Trigonal Ba2TlIO6 from first principles

Ba2TlIO6 was built from Sr2TlIO6 (R3) by replacing Sr by Ba.

How was it computed?
Our DFT code relaxed the cell in r2SCAN, with our DFT code's soft PAW datasets, plane waves to 500 eV, Gaussian smearing of 0.02 eV. That geometry also served for G0W0@PBE (ABINIT). A copy was also relaxed with PBEsol (our DFT code).

Computing times, on virtual CPUs of a shared AMD EPYC server
Method | k-points | One run
r2SCAN (our DFT code) | 5×5×5 | 52 s on 1 CPU
PBEsol (our DFT code) | 5×5×5 | 28 s on 1 CPU
r2SCAN+D3(BJ) (our DFT code) | 5×5×5 | 43 s on 1 CPU
MS-PBEl (VASP) | 5×5×5 | not given
RS-DDH (our DFT code) | 3×3×3 | 58 s on 1 CPU
HSE06 (VASP) | 3×3×3 | not given
G0W0@PBE (ABINIT) | 2×2×2 | not given
evGW0@PBEsol (VASP) | 2×2×2 | not given
One run is the wall time to compute the 10-atom cell from scratch, at fixed geometry with those k-points, plus any analysis of its bands, orbitals and charges, which differs between methods. One run of RS-DDH (our DFT code) leaves out the run for its permittivity. Semilocal runs correct the energies, forces and stresses of HSE06 (VASP) for a coarse k-mesh, and a single run's time leaves them out.

An atom moved by 0.8 Å as the cell relaxed, so its bonds may not be those that it was built with. The G0W0@PBE gap is rough, as its k-mesh is coarse. Spin-orbit coupling is left out of the properties listed below, though the crystal holds I and Tl. The formation energy's elemental references include the I2 molecule.

What does the calculation predict?
Method | Band gap (eV) | Formation energy (eV/atom) | Volume per atom (Å³) | Mean static permittivity
r2SCAN | 2.52 | −1.727 | 17.15 | 18.4
G0W0@PBE | 3.54 | n/a | n/a | n/a
PBEsol | 1.77 | −1.655 | 16.83 | 19.7

In r2SCAN the gap is indirect; the valence edge is mainly O p and Tl s; the conduction edge is mainly O p and I s. The self-consistent evGW0@PBEsol in the program VASP gives a band gap of 3.86 eV. Local-orbital PBEsol in the program SIESTA disagrees on the band gap, giving 0.60 eV.

What is known of its stability?
At 0 K, r2SCAN finds no imaginary vibration at the zone centre, though PBEsol finds almost no stiffness against one strain.

Where are the atoms?
The crystal is trigonal (R-3). Its primitive cell in extended XYZ format, in Å:
10
Lattice="3.1885 1.8409 4.8683 -3.1885 1.8409 4.8683 0 -3.6818 4.8683" pbc="T T T"
O -0.994 -1.183 8.05
O -0.528 1.452 8.05
O 1.522 -0.269 8.05
O 0.528 -1.452 5.853
O -1.522 0.269 5.853
O 0.994 1.183 5.853
Ba 0 0 10.532
Ba 0 0 3.37
I 0 0 6.951
Tl 0 0 14.254